Relaxed structures: Al4CO4

A uniaxial stress strained Al4CO4 along [100]. Positive strain is tensile. The atoms and the rest of the lattice relaxed, so that the only stress is the imposed one.

Al4CO4 (Cmc21), relaxed in LDA (GPAW):
{"group": "Cmc2_1", "cell": {"a": 5.732, "b": 8.488, "c": 9.068}, "sites": [["Al", "4a", 0, 0.0612, 0.9983], ["Al", "4a", 0, 0.3976, 0.9194], ["Al", "8b", 0.2293, 0.3352, 0.209], ["C", "4a", 0, 0.1947, 0.8245], ["O", "4a", 0, 0.1945, 0.1543], ["O", "4a", 0, 0.4416, 0.2988], ["O", "8b", 0.2446, 0.0661, 0.5329]]}

Al4CO4 (Cmc21), relaxed in SCAN (VASP):
{"group": "Cmc2_1", "cell": {"a": 5.727, "b": 8.511, "c": 9.072}, "sites": [["Al", "4a", 0, 0.0615, 0.9991], ["Al", "4a", 0, 0.3987, 0.9189], ["Al", "8b", 0.2288, 0.3355, 0.2089], ["C", "4a", 0, 0.1953, 0.8245], ["O", "4a", 0, 0.1949, 0.1544], ["O", "4a", 0, 0.4415, 0.2985], ["O", "8b", 0.245, 0.0654, 0.5331]]}

Al4CO4 (Cmc21), -1% uniaxial strain along [100], relaxed in HSE06 (VASP):
{"group": "Cmc2_1", "cell": {"a": 5.676, "b": 8.587, "c": 9.122}, "sites": [["Al", "4a", 0, 0.0639, 0.9997], ["Al", "4a", 0, 0.3984, 0.9187], ["Al", "8b", 0.2295, 0.3374, 0.2084], ["C", "4a", 0, 0.1959, 0.8255], ["O", "4a", 0, 0.1973, 0.1538], ["O", "4a", 0, 0.4437, 0.2977], ["O", "8b", 0.2443, 0.0643, 0.5335]]}

Al4CO4 (Cmc21), -1% uniaxial strain along [100], relaxed in PBEsol (VASP):
{"group": "Cmc2_1", "cell": {"a": 5.705, "b": 8.588, "c": 9.149}, "sites": [["Al", "4a", 0, 0.0632, 0.9991], ["Al", "4a", 0, 0.398, 0.9189], ["Al", "8b", 0.2297, 0.3367, 0.2085], ["C", "4a", 0, 0.1955, 0.8255], ["O", "4a", 0, 0.1961, 0.1541], ["O", "4a", 0, 0.4432, 0.298], ["O", "8b", 0.2443, 0.065, 0.5332]]}

Al4CO4 (Cmc21), -1% uniaxial strain along [100], relaxed in r2SCAN (VASP):
{"group": "Cmc2_1", "cell": {"a": 5.678, "b": 8.568, "c": 9.117}, "sites": [["Al", "4a", 0, 0.0632, 0.9995], ["Al", "4a", 0, 0.3984, 0.9184], ["Al", "8b", 0.2295, 0.3366, 0.2085], ["C", "4a", 0, 0.1957, 0.8255], ["O", "4a", 0, 0.196, 0.1543], ["O", "4a", 0, 0.4432, 0.2977], ["O", "8b", 0.2446, 0.0649, 0.5334]]}

Al4CO4 (Cmc21), -0.5% uniaxial strain along [100], relaxed in HSE06 (VASP):
{"group": "Cmc2_1", "cell": {"a": 5.705, "b": 8.569, "c": 9.109}, "sites": [["Al", "4a", 0, 0.0632, 0.9995], ["Al", "4a", 0, 0.3985, 0.919], ["Al", "8b", 0.2291, 0.337, 0.2086], ["C", "4a", 0, 0.1956, 0.825], ["O", "4a", 0, 0.197, 0.1538], ["O", "4a", 0, 0.443, 0.2981], ["O", "8b", 0.2445, 0.0645, 0.5333]]}

Al4CO4 (Cmc21), -0.5% uniaxial strain along [100], relaxed in PBEsol (VASP):
{"group": "Cmc2_1", "cell": {"a": 5.733, "b": 8.569, "c": 9.136}, "sites": [["Al", "4a", 0, 0.0624, 0.999], ["Al", "4a", 0, 0.398, 0.9192], ["Al", "8b", 0.2294, 0.3363, 0.2087], ["C", "4a", 0, 0.1952, 0.8249], ["O", "4a", 0, 0.1957, 0.1541], ["O", "4a", 0, 0.4425, 0.2984], ["O", "8b", 0.2444, 0.0653, 0.5331]]}

Al4CO4 (Cmc21), -0.5% uniaxial strain along [100], relaxed in r2SCAN (VASP):
{"group": "Cmc2_1", "cell": {"a": 5.707, "b": 8.55, "c": 9.104}, "sites": [["Al", "4a", 0, 0.0625, 0.9994], ["Al", "4a", 0, 0.3984, 0.9187], ["Al", "8b", 0.2292, 0.3362, 0.2087], ["C", "4a", 0, 0.1954, 0.825], ["O", "4a", 0, 0.1956, 0.1543], ["O", "4a", 0, 0.4426, 0.2981], ["O", "8b", 0.2447, 0.0651, 0.5332]]}

Al4CO4 (Cmc21), +0.5% uniaxial strain along [100], relaxed in HSE06 (VASP):
{"group": "Cmc2_1", "cell": {"a": 5.762, "b": 8.534, "c": 9.082}, "sites": [["Al", "4a", 0, 0.0617, 0.9992], ["Al", "4a", 0, 0.3984, 0.9195], ["Al", "8b", 0.2284, 0.3363, 0.209], ["C", "4a", 0, 0.1951, 0.824], ["O", "4a", 0, 0.1963, 0.1538], ["O", "4a", 0, 0.4418, 0.2988], ["O", "8b", 0.2447, 0.0649, 0.533]]}

Al4CO4 (Cmc21), +0.5% uniaxial strain along [100], relaxed in PBEsol (VASP):
{"group": "Cmc2_1", "cell": {"a": 5.791, "b": 8.533, "c": 9.107}, "sites": [["Al", "4a", 0, 0.0608, 0.9986], ["Al", "4a", 0, 0.3979, 0.9197], ["Al", "8b", 0.2286, 0.3356, 0.2091], ["C", "4a", 0, 0.1946, 0.8239], ["O", "4a", 0, 0.195, 0.1541], ["O", "4a", 0, 0.4413, 0.2992], ["O", "8b", 0.2447, 0.0658, 0.5327]]}

Al4CO4 (Cmc21), +0.5% uniaxial strain along [100], relaxed in r2SCAN (VASP):
{"group": "Cmc2_1", "cell": {"a": 5.764, "b": 8.516, "c": 9.076}, "sites": [["Al", "4a", 0, 0.061, 0.999], ["Al", "4a", 0, 0.3985, 0.9191], ["Al", "8b", 0.2284, 0.3355, 0.209], ["C", "4a", 0, 0.1949, 0.824], ["O", "4a", 0, 0.1948, 0.1544], ["O", "4a", 0, 0.4412, 0.2988], ["O", "8b", 0.245, 0.0655, 0.5329]]}

Al4CO4 (Cmc21), +1% uniaxial strain along [100], relaxed in HSE06 (VASP):
{"group": "Cmc2_1", "cell": {"a": 5.791, "b": 8.517, "c": 9.068}, "sites": [["Al", "4a", 0, 0.061, 0.999], ["Al", "4a", 0, 0.3984, 0.9197], ["Al", "8b", 0.2281, 0.336, 0.2091], ["C", "4a", 0, 0.1949, 0.8235], ["O", "4a", 0, 0.196, 0.1538], ["O", "4a", 0, 0.4412, 0.2992], ["O", "8b", 0.2448, 0.0651, 0.5329]]}

Al4CO4 (Cmc21), +1% uniaxial strain along [100], relaxed in PBEsol (VASP):
{"group": "Cmc2_1", "cell": {"a": 5.82, "b": 8.515, "c": 9.093}, "sites": [["Al", "4a", 0, 0.0601, 0.9984], ["Al", "4a", 0, 0.3978, 0.92], ["Al", "8b", 0.2283, 0.3353, 0.2093], ["C", "4a", 0, 0.1943, 0.8234], ["O", "4a", 0, 0.1947, 0.1541], ["O", "4a", 0, 0.4406, 0.2995], ["O", "8b", 0.2448, 0.066, 0.5326]]}

Al4CO4 (Cmc21), +1% uniaxial strain along [100], relaxed in r2SCAN (VASP):
{"group": "Cmc2_1", "cell": {"a": 5.793, "b": 8.499, "c": 9.062}, "sites": [["Al", "4a", 0, 0.0602, 0.9988], ["Al", "4a", 0, 0.3984, 0.9194], ["Al", "8b", 0.2281, 0.3351, 0.2092], ["C", "4a", 0, 0.1947, 0.8235], ["O", "4a", 0, 0.1945, 0.1543], ["O", "4a", 0, 0.4406, 0.2992], ["O", "8b", 0.2451, 0.0657, 0.5327]]}

Al4CO4 (Cmc21), +1% uniaxial strain along [100], relaxed in LDA (GPAW):
{"group": "Cmc2_1", "cell": {"a": 5.789, "b": 8.452, "c": 9.039}, "sites": [["Al", "4a", 0, 0.0596, 0.998], ["Al", "4a", 0, 0.3975, 0.9199], ["Al", "8b", 0.2286, 0.3345, 0.2094], ["C", "4a", 0, 0.1942, 0.8234], ["O", "4a", 0, 0.1938, 0.1543], ["O", "4a", 0, 0.4403, 0.2996], ["O", "8b", 0.2449, 0.0665, 0.5325]]}

Al4CO4 (Cmc21), +1% uniaxial strain along [100], relaxed in SCAN (VASP):
{"group": "Cmc2_1", "cell": {"a": 5.784, "b": 8.476, "c": 9.044}, "sites": [["Al", "4a", 0, 0.0601, 0.9987], ["Al", "4a", 0, 0.3987, 0.9194], ["Al", "8b", 0.2281, 0.3348, 0.2092], ["C", "4a", 0, 0.1948, 0.8234], ["O", "4a", 0, 0.1942, 0.1543], ["O", "4a", 0, 0.4402, 0.2993], ["O", "8b", 0.2452, 0.0658, 0.5328]]}

Al4CO4 (Cmc21), +1% uniaxial strain along [100], other dimensions held, relaxed in HSE06 (VASP):
{"group": "Cmc2_1", "cell": {"a": 5.791, "b": 8.552, "c": 9.095}, "sites": [["Al", "4a", 0, 0.0618, 0.9992], ["Al", "4a", 0, 0.3986, 0.9198], ["Al", "8b", 0.2282, 0.3367, 0.209], ["C", "4a", 0, 0.1952, 0.8237], ["O", "4a", 0, 0.1973, 0.1532], ["O", "4a", 0, 0.4416, 0.299], ["O", "8b", 0.2448, 0.0644, 0.5331]]}

Al4CO4 (Cmc21), +1% uniaxial strain along [100], other dimensions held, relaxed in PBEsol (VASP):
{"group": "Cmc2_1", "cell": {"a": 5.82, "b": 8.551, "c": 9.121}, "sites": [["Al", "4a", 0, 0.061, 0.9987], ["Al", "4a", 0, 0.398, 0.9201], ["Al", "8b", 0.2284, 0.3361, 0.2092], ["C", "4a", 0, 0.1947, 0.8236], ["O", "4a", 0, 0.1961, 0.1535], ["O", "4a", 0, 0.4412, 0.2994], ["O", "8b", 0.2447, 0.0651, 0.5328]]}

Al4CO4 (Cmc21), +1% uniaxial strain along [100], other dimensions held, relaxed in r2SCAN (VASP):
{"group": "Cmc2_1", "cell": {"a": 5.793, "b": 8.533, "c": 9.09}, "sites": [["Al", "4a", 0, 0.0611, 0.9991], ["Al", "4a", 0, 0.3987, 0.9195], ["Al", "8b", 0.2282, 0.3358, 0.2091], ["C", "4a", 0, 0.195, 0.8237], ["O", "4a", 0, 0.1958, 0.1538], ["O", "4a", 0, 0.4411, 0.299], ["O", "8b", 0.2451, 0.065, 0.533]]}
